Relaxed structures: ZrTi3O8

A uniaxial stress strained ZrTi3O8 along [001]. Positive strain is tensile. Indices refer to the conventional cell of the ordered crystal (P2). The atoms and the rest of the lattice relaxed, so that the only stress is the imposed one.

ZrTi3O8 (P2), -1.6% uniaxial strain along [001], relaxed in r2SCAN:
{"group": "P2", "cell": {"a": 4.704, "b": 5.576, "c": 4.898, "beta": 91.18}, "sites": [["O", "2e", 0.2296, 0.8791, 0.8284], ["O", "2e", 0.2357, 0.1094, 0.3478], ["O", "2e", 0.2597, 0.6146, 0.3202], ["O", "2e", 0.2922, 0.397, 0.818], ["Ti", "1b", 0, 0.8095, 0.5], ["Ti", "1c", 0.5, 0.6798, 0], ["Ti", "1d", 0.5, 0.3207, 0.5], ["Zr", "1a", 0, 0.19, 0]]}

ZrTi3O8 (P2), -1.6% uniaxial strain along [001], relaxed in PBEsol:
{"group": "P2", "cell": {"a": 4.696, "b": 5.553, "c": 4.88, "beta": 91.24}, "sites": [["O", "2e", 0.2288, 0.8796, 0.8287], ["O", "2e", 0.2354, 0.1085, 0.348], ["O", "2e", 0.2603, 0.6143, 0.3202], ["O", "2e", 0.2919, 0.3972, 0.8181], ["Ti", "1b", 0, 0.8096, 0.5], ["Ti", "1c", 0.5, 0.6801, 0], ["Ti", "1d", 0.5, 0.3211, 0.5], ["Zr", "1a", 0, 0.1901, 0]]}

ZrTi3O8 (P2), -0.8% uniaxial strain along [001], relaxed in r2SCAN:
{"group": "P2", "cell": {"a": 4.686, "b": 5.569, "c": 4.938, "beta": 91.2}, "sites": [["O", "2e", 0.2297, 0.8783, 0.8282], ["O", "2e", 0.2352, 0.1103, 0.3479], ["O", "2e", 0.26, 0.6157, 0.3205], ["O", "2e", 0.2922, 0.396, 0.8179], ["Ti", "1b", 0, 0.811, 0.5], ["Ti", "1c", 0.5, 0.6782, 0], ["Ti", "1d", 0.5, 0.3223, 0.5], ["Zr", "1a", 0, 0.188, 0]]}

ZrTi3O8 (P2), -0.8% uniaxial strain along [001], relaxed in PBEsol:
{"group": "P2", "cell": {"a": 4.678, "b": 5.547, "c": 4.919, "beta": 91.25}, "sites": [["O", "2e", 0.2289, 0.8787, 0.8286], ["O", "2e", 0.2349, 0.1095, 0.3482], ["O", "2e", 0.2607, 0.6155, 0.3205], ["O", "2e", 0.2919, 0.3961, 0.8181], ["Ti", "1b", 0, 0.8112, 0.5], ["Ti", "1c", 0.5, 0.6784, 0], ["Ti", "1d", 0.5, 0.3228, 0.5], ["Zr", "1a", 0, 0.188, 0]]}

ZrTi3O8 (P2), +0.8% uniaxial strain along [001], relaxed in r2SCAN:
{"group": "P2", "cell": {"a": 4.651, "b": 5.557, "c": 5.017, "beta": 91.23}, "sites": [["O", "2e", 0.23, 0.8767, 0.8281], ["O", "2e", 0.2342, 0.1123, 0.3482], ["O", "2e", 0.2607, 0.6179, 0.3212], ["O", "2e", 0.2922, 0.3939, 0.8179], ["Ti", "1b", 0, 0.8141, 0.5], ["Ti", "1c", 0.5, 0.6749, 0], ["Ti", "1d", 0.5, 0.3255, 0.5], ["Zr", "1a", 0, 0.1839, 0]]}

ZrTi3O8 (P2), +0.8% uniaxial strain along [001], relaxed in PBEsol:
{"group": "P2", "cell": {"a": 4.642, "b": 5.534, "c": 4.999, "beta": 91.28}, "sites": [["O", "2e", 0.2292, 0.8771, 0.8284], ["O", "2e", 0.2338, 0.1116, 0.3485], ["O", "2e", 0.2615, 0.6177, 0.321], ["O", "2e", 0.292, 0.394, 0.8179], ["Ti", "1b", 0, 0.8144, 0.5], ["Ti", "1c", 0.5, 0.675, 0], ["Ti", "1d", 0.5, 0.3261, 0.5], ["Zr", "1a", 0, 0.1839, 0]]}

ZrTi3O8 (P2), +1.6% uniaxial strain along [001], relaxed in r2SCAN:
{"group": "P2", "cell": {"a": 4.633, "b": 5.551, "c": 5.057, "beta": 91.24}, "sites": [["O", "2e", 0.2301, 0.8759, 0.8281], ["O", "2e", 0.2337, 0.1133, 0.3484], ["O", "2e", 0.2611, 0.6189, 0.3215], ["O", "2e", 0.2923, 0.3929, 0.8179], ["Ti", "1b", 0, 0.8156, 0.5], ["Ti", "1c", 0.5, 0.6733, 0], ["Ti", "1d", 0.5, 0.3271, 0.5], ["Zr", "1a", 0, 0.182, 0]]}

ZrTi3O8 (P2), +1.6% uniaxial strain along [001], relaxed in PBEsol:
{"group": "P2", "cell": {"a": 4.624, "b": 5.528, "c": 5.039, "beta": 91.29}, "sites": [["O", "2e", 0.2294, 0.8762, 0.8283], ["O", "2e", 0.2333, 0.1126, 0.3486], ["O", "2e", 0.2618, 0.6189, 0.3214], ["O", "2e", 0.292, 0.3928, 0.8179], ["Ti", "1b", 0, 0.816, 0.5], ["Ti", "1c", 0.5, 0.6732, 0], ["Ti", "1d", 0.5, 0.3278, 0.5], ["Zr", "1a", 0, 0.1818, 0]]}

ZrTi3O8 (P2), +1.6% uniaxial strain along [001], other dimensions held, relaxed in r2SCAN:
{"group": "P2", "cell": {"a": 4.669, "b": 5.563, "c": 5.057, "beta": 91.24}, "sites": [["O", "2e", 0.2294, 0.8754, 0.8284], ["O", "2e", 0.2332, 0.1141, 0.3484], ["O", "2e", 0.2616, 0.6197, 0.3219], ["O", "2e", 0.2931, 0.3924, 0.8183], ["Ti", "1b", 0, 0.8146, 0.5], ["Ti", "1c", 0.5, 0.6737, 0], ["Ti", "1d", 0.5, 0.326, 0.5], ["Zr", "1a", 0, 0.1824, 0]]}

ZrTi3O8 (P2), +1.6% uniaxial strain along [001], other dimensions held, relaxed in PBEsol:
{"group": "P2", "cell": {"a": 4.66, "b": 5.539, "c": 5.039, "beta": 91.29}, "sites": [["O", "2e", 0.2285, 0.8756, 0.8287], ["O", "2e", 0.2328, 0.1136, 0.3486], ["O", "2e", 0.2625, 0.6197, 0.3218], ["O", "2e", 0.2929, 0.3922, 0.8184], ["Ti", "1b", 0, 0.8151, 0.5], ["Ti", "1c", 0.5, 0.6736, 0], ["Ti", "1d", 0.5, 0.3268, 0.5], ["Zr", "1a", 0, 0.1823, 0]]}
